Relaxed structures: LaTaN2O

In LaTaN2O, one N atom in 16 (6-fold site) was replaced by C, Si or P. All runs used one cell of 40 atoms, in which the atoms and the lattice relaxed.

LaTaN2O (Pmc21), relaxed in SG4 (VASP):
{"group": "Pmc2_1", "cell": {"a": 4.071, "b": 5.638, "c": 5.685}, "sites": [["La", "2a", 0, 0.2526, 0.9983], ["N", "2a", 0, 0.2154, 0.4509], ["N", "2b", 0.5, 0.4564, 0.7581], ["O", "2b", 0.5, 0.0656, 0.141], ["Ta", "2b", 0.5, 0.2561, 0.4819]]}

LaTaN2O (Pmc21), relaxed in HSE12s (our DFT code):
{"group": "Pmc2_1", "cell": {"a": 4.066, "b": 5.654, "c": 5.72}, "sites": [["La", "2a", 0, 0.2502, 0.0011], ["N", "2a", 0, 0.2181, 0.4502], ["N", "2b", 0.5, 0.4601, 0.7517], ["O", "2b", 0.5, 0.0591, 0.1434], ["Ta", "2b", 0.5, 0.258, 0.4837]]}

C substituting for N (6-fold site) in LaTaN2O (Pmc21), 1 in 16, spin-polarized, relaxed in r2SCAN (our DFT code):
40
Lattice="-8.1441 0 0 4.072 -5.7088 -5.7819 -4.072 -5.7158 5.7887" pbc="T T T"
O 2.036 -5.391 -5.009
O -2.036 -5.325 -4.939
N -4.076 -4.441 -3.176
N 0.004 -4.441 -3.176
Ta 2.036 -4.281 -3.027
Ta -2.036 -4.221 -2.984
La -4.067 -7.151 -2.865
La -0.005 -7.151 -2.865
O -6.108 -6.086 -2.104
O -2.036 -6.025 -2.062
N -6.108 -8.795 -1.415
N -2.036 -8.798 -1.43
C -6.108 -3.066 -1.435
N -2.036 -3.089 -1.429
N -4.075 -6.961 -0.299
N 0.003 -6.961 -0.299
N -4.08 -1.266 -0.298
N 0.008 -1.266 -0.298
Ta -6.108 -7.194 -0.076
Ta -2.036 -7.203 -0.085
Ta -2.036 -1.504 -0.098
La -4.073 -9.995 -0.007
La 0.001 -9.995 -0.007
La -8.143 -4.315 0.027
La -4.073 -4.315 0.027
Ta -6.108 -1.471 -0.038
O -6.108 -5.383 0.833
O -2.036 -5.408 0.859
N -2.036 -8.374 1.417
N -6.108 -8.32 1.476
N -6.108 -2.605 1.508
N -2.036 -2.629 1.458
N -8.143 -4.449 2.6
N -4.073 -4.449 2.6
Ta -6.108 -4.236 2.811
Ta -2.036 -4.219 2.814
La -8.173 -7.125 2.903
La -4.043 -7.125 2.903
O -10.18 -5.989 3.746
O -6.108 -6.048 3.714

C substituting for N (6-fold site) in LaTaN2O (Pmc21), 1 in 16, spin-polarized, relaxed in PBEsol (our DFT code):
40
Lattice="-8.1186 0 0 4.0593 -5.6677 -5.7331 -4.0593 -5.6691 5.7344" pbc="T T T"
O 2.03 -5.319 -4.981
O -2.03 -5.257 -4.914
N -4.061 -4.43 -3.152
N 0.002 -4.43 -3.152
Ta 2.03 -4.263 -3.003
Ta -2.03 -4.207 -2.966
La -4.054 -7.119 -2.846
La -0.005 -7.119 -2.846
O -6.089 -6.07 -2.09
O -2.03 -6.016 -2.059
N -6.089 -8.738 -1.388
N -2.03 -8.739 -1.404
C -6.089 -3.052 -1.411
N -2.03 -3.08 -1.399
N -4.062 -6.892 -0.296
N 0.002 -6.892 -0.296
N -4.065 -1.241 -0.295
N 0.006 -1.241 -0.295
Ta -6.089 -7.121 -0.086
Ta -2.03 -7.128 -0.094
Ta -2.03 -1.474 -0.105
La -4.059 -9.892 -0.01
La 0 -9.892 -0.01
La -8.114 -4.257 0.023
La -4.063 -4.257 0.023
Ta -6.089 -1.443 -0.049
O -6.089 -5.31 0.815
O -2.03 -5.33 0.835
N -2.03 -8.299 1.42
N -6.089 -8.247 1.478
N -6.089 -2.579 1.505
N -2.03 -2.595 1.464
N -8.118 -4.427 2.577
N -4.06 -4.427 2.577
Ta -6.089 -4.218 2.779
Ta -2.03 -4.199 2.78
La -8.149 -7.091 2.872
La -4.029 -7.091 2.872
O -10.148 -5.977 3.698
O -6.089 -6.036 3.665

C substituting for N (6-fold site) in LaTaN2O (Pmc21), 1 in 16, spin-polarized, relaxed in HSE06 (our DFT code):
40
Lattice="-8.1201 0 0 4.06 -5.6893 -5.7791 -4.06 -5.6974 5.787" pbc="T T T"
O 2.03 -5.365 -5.014
O -2.03 -5.3 -4.944
N -4.066 -4.422 -3.179
N 0.006 -4.422 -3.179
Ta 2.03 -4.277 -3.026
Ta -2.03 -4.212 -2.978
La -4.054 -7.141 -2.845
La -0.006 -7.141 -2.845
O -6.09 -6.075 -2.114
O -2.03 -6.01 -2.071
N -6.09 -8.763 -1.422
N -2.03 -8.764 -1.437
C -6.09 -3.056 -1.439
N -2.03 -3.076 -1.436
N -4.063 -6.936 -0.304
N 0.003 -6.936 -0.304
N -4.069 -1.264 -0.303
N 0.009 -1.264 -0.303
Ta -6.09 -7.164 -0.072
Ta -2.03 -7.172 -0.08
Ta -2.03 -1.494 -0.095
La -8.119 -9.948 0.013
La -4.061 -9.948 0.013
La -8.119 -4.288 0.044
La -4.061 -4.288 0.044
Ta -6.09 -1.46 -0.031
O -6.09 -5.359 0.828
O -2.03 -5.382 0.85
N -2.03 -8.35 1.406
N -2.03 -2.625 1.448
N -6.09 -8.296 1.467
N -6.09 -2.599 1.502
N -8.119 -4.435 2.595
N -4.061 -4.435 2.595
Ta -6.09 -4.228 2.815
Ta -2.03 -4.212 2.817
La -8.149 -7.112 2.92
La -4.031 -7.112 2.92
O -10.15 -5.978 3.733
O -6.09 -6.035 3.707

C substituting for N (6-fold site) in LaTaN2O (Pmc21), 1 in 16, spin-polarized, relaxed in HSE12s (our DFT code):
40
Lattice="-8.111 0 0 4.0555 -5.6786 -5.7609 -4.0555 -5.6825 5.7647" pbc="T T T"
O 2.028 -5.359 -4.988
O -2.028 -5.294 -4.917
N -4.061 -4.413 -3.159
N 0.006 -4.413 -3.159
Ta 2.028 -4.274 -3.023
Ta -2.028 -4.205 -2.972
La -4.049 -7.128 -2.843
La -0.006 -7.128 -2.843
O -6.083 -6.061 -2.101
O -2.028 -5.996 -2.056
N -6.083 -8.741 -1.424
N -2.028 -8.742 -1.441
N -2.028 -3.066 -1.435
C -6.083 -3.045 -1.443
N -4.059 -6.919 -0.301
N 0.003 -6.919 -0.301
N -4.065 -1.26 -0.299
N 0.009 -1.26 -0.299
Ta -2.028 -7.154 -0.088
Ta -6.083 -7.145 -0.079
Ta -2.028 -1.488 -0.101
La -4.056 -9.922 0.002
La 0.001 -9.922 0.002
La -8.111 -4.276 0.038
La -4.055 -4.276 0.038
Ta -6.083 -1.449 -0.034
O -6.083 -5.35 0.832
O -2.028 -5.375 0.856
N -2.028 -8.337 1.39
N -2.028 -2.622 1.437
N -6.083 -8.281 1.454
N -6.083 -2.597 1.489
N -8.11 -4.423 2.59
N -4.057 -4.423 2.59
Ta -6.083 -4.22 2.799
Ta -2.028 -4.203 2.802
La -8.141 -7.098 2.901
La -4.026 -7.098 2.901
O -10.139 -5.958 3.729
O -6.083 -6.018 3.7

Si substituting for N (6-fold site) in LaTaN2O (Pmc21), 1 in 16, spin-polarized, relaxed in r2SCAN (our DFT code):
40
Lattice="-8.0806 0 0 4.0403 -5.8218 -5.9989 -4.0403 -5.776 5.9532" pbc="T T T"
O 2.02 -5.525 -5.308
O -2.02 -5.348 -5.158
N -4.016 -4.61 -3.469
N -0.024 -4.61 -3.469
Ta 2.02 -4.555 -3.429
Ta -2.02 -4.277 -3.105
La -4.002 -7.258 -2.904
La -0.038 -7.258 -2.904
O -6.06 -6.274 -2.44
O -2.02 -6.044 -2.121
N -2.02 -8.895 -1.55
N -6.06 -8.891 -1.492
Si -6.06 -3.185 -1.494
N -2.02 -3.108 -1.542
N -4.053 -7.037 -0.373
N 0.013 -7.037 -0.373
N -4.054 -1.237 -0.293
N 0.014 -1.237 -0.293
La -4.05 -10.154 -0.078
La 0.01 -10.154 -0.078
Ta -2.02 -7.351 -0.105
Ta -2.02 -1.59 -0.117
Ta -6.06 -7.302 -0.038
Ta -6.06 -1.386 0.147
La -8.153 -4.448 0.167
La -3.967 -4.448 0.167
O -6.06 -5.499 0.89
O -2.02 -5.629 0.972
N -2.02 -8.622 1.275
N -2.02 -2.756 1.417
N -6.06 -8.404 1.498
N -6.06 -2.569 1.637
N -8.077 -4.472 2.682
N -4.044 -4.472 2.682
Ta -6.06 -4.235 2.93
La -8.1 -7.139 3.029
La -4.021 -7.139 3.029
Ta -2.02 -4.204 2.966
O -6.06 -6.073 3.811
O -10.101 -5.96 3.851

Si substituting for N (6-fold site) in LaTaN2O (Pmc21), 1 in 16, spin-polarized, relaxed in PBEsol (our DFT code):
40
Lattice="-8.0732 0 0 4.0366 -5.7803 -5.9253 -4.0366 -5.7099 5.8558" pbc="T T T"
O 2.018 -5.456 -5.26
O -2.018 -5.265 -5.112
N -4.014 -4.613 -3.42
N -0.023 -4.613 -3.42
Ta 2.018 -4.547 -3.38
Ta -2.018 -4.263 -3.085
La -3.999 -7.222 -2.888
La -0.038 -7.222 -2.888
O -6.055 -6.253 -2.343
O -2.018 -6.042 -2.11
N -6.055 -8.823 -1.468
N -2.018 -8.823 -1.534
Si -6.055 -3.159 -1.475
N -2.018 -3.108 -1.508
N -4.045 -6.958 -0.368
N 0.008 -6.958 -0.368
N -4.049 -1.22 -0.298
N 0.012 -1.22 -0.298
La -4.04 -10.013 -0.099
La 0.004 -10.013 -0.099
Ta -2.018 -7.257 -0.128
Ta -6.055 -7.2 -0.081
Ta -2.018 -1.554 -0.142
La -8.153 -4.37 0.148
La -3.957 -4.37 0.148
Ta -6.055 -1.337 0.118
O -6.055 -5.399 0.858
O -2.018 -5.534 0.951
N -2.018 -8.534 1.265
N -2.018 -2.715 1.412
N -6.055 -8.313 1.47
N -6.055 -2.542 1.603
N -8.071 -4.441 2.648
N -4.039 -4.441 2.648
La -8.094 -7.085 2.949
La -4.016 -7.085 2.949
Ta -6.055 -4.21 2.862
Ta -2.018 -4.178 2.908
O -6.055 -6.059 3.729
O -10.091 -5.949 3.782

Si substituting for N (6-fold site) in LaTaN2O (Pmc21), 1 in 16, spin-polarized, relaxed in HSE12s (our DFT code):
40
Lattice="-8.0418 0 0 4.0209 -5.7846 -5.9968 -4.0209 -5.743 5.9548" pbc="T T T"
O 2.01 -5.483 -5.311
O -2.01 -5.318 -5.159
N -3.998 -4.572 -3.476
N -0.023 -4.572 -3.476
Ta 2.01 -4.537 -3.442
Ta -2.01 -4.257 -3.103
La -3.98 -7.222 -2.888
La -0.041 -7.222 -2.888
O -6.031 -6.242 -2.48
O -2.01 -6.008 -2.13
N -2.01 -8.831 -1.558
N -2.01 -3.082 -1.557
N -6.031 -8.833 -1.499
Si -6.031 -3.179 -1.497
N -4.037 -6.984 -0.376
N 0.016 -6.984 -0.376
N -4.035 -1.237 -0.295
N 0.014 -1.237 -0.295
La -4.035 -10.081 -0.062
La 0.014 -10.081 -0.062
Ta -2.01 -7.295 -0.102
Ta -2.01 -1.575 -0.116
Ta -6.031 -7.25 -0.027
La -8.11 -4.403 0.198
La -3.953 -4.403 0.198
Ta -6.031 -1.384 0.151
O -6.031 -5.468 0.913
O -2.01 -5.59 0.968
N -2.01 -8.568 1.258
N -2.01 -2.751 1.401
N -6.031 -8.359 1.484
N -6.031 -2.565 1.627
N -8.038 -4.444 2.689
N -4.025 -4.444 2.689
Ta -6.031 -4.219 2.941
Ta -2.01 -4.185 2.971
La -8.06 -7.109 3.051
La -4.002 -7.109 3.051
O -6.031 -6.036 3.824
O -10.052 -5.929 3.843

P substituting for N (6-fold site) in LaTaN2O (Pmc21), 1 in 16, relaxed in r2SCAN (our DFT code):
40
Lattice="-8.1124 0 0 4.0562 -5.8247 -5.9582 -4.0562 -5.7225 5.8581" pbc="T T T"
O 2.028 -5.504 -5.199
O -2.028 -5.381 -5.117
N -4.027 -4.64 -3.449
N -0.03 -4.64 -3.449
Ta 2.028 -4.525 -3.371
Ta -2.028 -4.288 -3.101
La -4.025 -7.235 -2.947
La -0.031 -7.235 -2.947
O -6.084 -6.217 -2.317
O -2.028 -6.066 -2.124
N -2.028 -8.883 -1.565
N -6.084 -8.874 -1.528
P -6.084 -3.175 -1.484
N -2.028 -3.108 -1.53
N -4.063 -7.019 -0.397
N 0.006 -7.019 -0.397
N -4.051 -1.175 -0.276
N -0.006 -1.175 -0.276
La -4.066 -10.098 -0.12
La 0.01 -10.098 -0.12
Ta -6.084 -7.257 -0.111
Ta -2.028 -7.303 -0.148
Ta -2.028 -1.546 -0.127
La -8.18 -4.413 0.097
La -3.989 -4.413 0.097
Ta -6.084 -1.361 0.075
O -6.084 -5.459 0.82
O -2.028 -5.577 0.91
N -2.028 -8.54 1.284
N -6.084 -8.379 1.428
N -2.028 -2.712 1.409
N -6.084 -2.551 1.568
N -8.109 -4.455 2.63
N -4.06 -4.455 2.63
Ta -6.084 -4.212 2.864
Ta -2.028 -4.192 2.897
La -8.129 -7.134 2.966
La -4.04 -7.134 2.966
O -6.084 -6.052 3.735
O -10.141 -5.967 3.798

P substituting for N (6-fold site) in LaTaN2O (Pmc21), 1 in 16, relaxed in PBEsol (our DFT code):
40
Lattice="-8.0942 0 0 4.0471 -5.7755 -5.8956 -4.0471 -5.6701 5.7924" pbc="T T T"
O 2.024 -5.427 -5.176
O -2.024 -5.294 -5.082
N -4.018 -4.629 -3.412
N -0.029 -4.629 -3.412
Ta 2.024 -4.505 -3.336
Ta -2.024 -4.27 -3.081
La -4.017 -7.196 -2.922
La -0.031 -7.196 -2.922
O -6.071 -6.193 -2.269
O -2.024 -6.054 -2.114
N -6.071 -8.802 -1.494
N -2.024 -8.811 -1.536
P -6.071 -3.157 -1.459
N -2.024 -3.1 -1.498
N -4.052 -6.936 -0.386
N 0.005 -6.936 -0.386
N -4.042 -1.156 -0.277
N -0.005 -1.156 -0.277
Ta -2.024 -7.217 -0.156
La -4.053 -9.976 -0.126
La 0.006 -9.976 -0.126
Ta -6.071 -7.167 -0.126
Ta -2.024 -1.517 -0.143
La -8.165 -4.345 0.098
La -3.976 -4.345 0.098
Ta -6.071 -1.323 0.059
O -6.071 -5.37 0.812
O -2.024 -5.49 0.902
N -2.024 -8.453 1.29
N -6.071 -8.294 1.426
N -2.024 -2.678 1.411
N -6.071 -2.527 1.555
N -8.092 -4.429 2.613
N -4.05 -4.429 2.613
Ta -6.071 -4.194 2.819
La -8.113 -7.095 2.921
La -4.029 -7.095 2.921
Ta -2.024 -4.171 2.859
O -10.118 -5.957 3.747
O -6.071 -6.04 3.677

P substituting for N (6-fold site) in LaTaN2O (Pmc21), 1 in 16, relaxed in SG4 (VASP):
40
Lattice="-8.0996 0 0 4.0498 -5.7655 -5.8735 -4.0498 -5.6649 5.7753" pbc="T T T"
O 2.025 -5.407 -5.167
O -2.025 -5.272 -5.061
N -4.023 -4.624 -3.395
N -0.027 -4.624 -3.395
Ta 2.025 -4.501 -3.327
Ta -2.025 -4.268 -3.077
La -4.02 -7.195 -2.916
La -0.03 -7.195 -2.916
O -6.075 -6.192 -2.254
O -2.025 -6.055 -2.103
N -6.075 -8.788 -1.482
N -2.025 -8.798 -1.525
N -2.025 -3.099 -1.488
P -6.075 -3.154 -1.45
N -4.054 -6.92 -0.374
N 0.004 -6.92 -0.374
N -4.045 -1.154 -0.267
N -0.005 -1.154 -0.267
Ta -2.025 -7.203 -0.159
La -4.056 -9.956 -0.129
La 0.007 -9.956 -0.129
Ta -6.075 -7.151 -0.129
Ta -2.025 -1.512 -0.15
La -8.172 -4.332 0.095
La -3.977 -4.332 0.095
Ta -6.075 -1.316 0.054
O -6.075 -5.351 0.818
O -2.025 -5.474 0.91
N -2.025 -8.439 1.295
N -6.075 -8.28 1.429
N -2.025 -2.673 1.412
N -6.075 -2.526 1.552
N -8.097 -4.427 2.613
N -4.052 -4.427 2.613
Ta -6.075 -4.198 2.803
Ta -2.025 -4.172 2.845
La -8.121 -7.098 2.904
La -4.029 -7.098 2.904
O -10.124 -5.959 3.744
O -6.075 -6.046 3.667

P substituting for N (6-fold site) in LaTaN2O (Pmc21), 1 in 16, relaxed in HSE06 (our DFT code):
40
Lattice="-8.0854 0 0 4.0427 -5.8038 -5.9674 -4.0427 -5.7019 5.867" pbc="T T T"
O 2.021 -5.477 -5.215
O -2.021 -5.36 -5.135
N -4.014 -4.623 -3.464
N -0.029 -4.623 -3.464
Ta 2.021 -4.518 -3.38
Ta -2.021 -4.278 -3.103
La -4.009 -7.216 -2.934
La -0.034 -7.216 -2.934
O -6.064 -6.201 -2.343
O -2.021 -6.05 -2.141
N -2.021 -8.847 -1.573
N -6.064 -8.843 -1.536
P -6.064 -3.17 -1.488
N -2.021 -3.095 -1.542
N -4.05 -6.989 -0.408
N 0.008 -6.989 -0.408
N -4.038 -1.172 -0.285
N -0.005 -1.172 -0.285
La -8.074 -10.05 -0.103
La -4.054 -10.05 -0.103
Ta -2.021 -7.268 -0.145
Ta -6.064 -7.226 -0.104
Ta -2.021 -1.536 -0.122
La -8.148 -4.383 0.122
La -3.98 -4.383 0.122
Ta -6.064 -1.358 0.08
O -6.064 -5.437 0.822
O -2.021 -5.546 0.894
N -2.021 -8.508 1.275
N -6.064 -8.352 1.42
N -2.021 -2.708 1.401
N -6.064 -2.546 1.565
N -8.081 -4.439 2.633
N -4.047 -4.439 2.633
Ta -6.064 -4.202 2.879
Ta -2.021 -4.182 2.907
La -8.1 -7.118 2.995
La -4.028 -7.118 2.995
O -6.064 -6.034 3.742
O -10.107 -5.957 3.784

P substituting for N (6-fold site) in LaTaN2O (Pmc21), 1 in 16, relaxed in HSE12s (our DFT code):
40
Lattice="-8.0739 0 0 4.0369 -5.7937 -5.948 -4.0369 -5.6868 5.8429" pbc="T T T"
O 2.018 -5.471 -5.193
O -2.018 -5.353 -5.108
N -4.009 -4.616 -3.448
N -0.028 -4.616 -3.448
Ta 2.018 -4.513 -3.372
Ta -2.018 -4.273 -3.098
La -4.004 -7.205 -2.932
La -0.033 -7.205 -2.932
O -6.055 -6.188 -2.328
O -2.018 -6.036 -2.128
N -2.018 -8.825 -1.577
N -6.055 -8.821 -1.539
P -6.055 -3.16 -1.489
N -2.018 -3.089 -1.541
N -4.044 -6.972 -0.403
N 0.007 -6.972 -0.403
N -4.031 -1.169 -0.278
N -0.006 -1.169 -0.278
Ta -2.018 -7.25 -0.15
La -4.049 -10.026 -0.113
La 0.012 -10.026 -0.113
Ta -6.055 -7.206 -0.112
Ta -2.018 -1.529 -0.127
La -8.138 -4.368 0.115
La -3.972 -4.368 0.115
Ta -6.055 -1.35 0.074
O -6.055 -5.426 0.825
O -2.018 -5.541 0.902
N -2.018 -8.493 1.262
N -6.055 -8.335 1.406
N -2.018 -2.705 1.391
N -6.055 -2.545 1.551
N -8.07 -4.429 2.626
N -4.041 -4.429 2.626
Ta -6.055 -4.194 2.862
Ta -2.018 -4.174 2.893
La -8.088 -7.101 2.969
La -4.022 -7.101 2.969
O -6.055 -6.018 3.732
O -10.092 -5.936 3.785
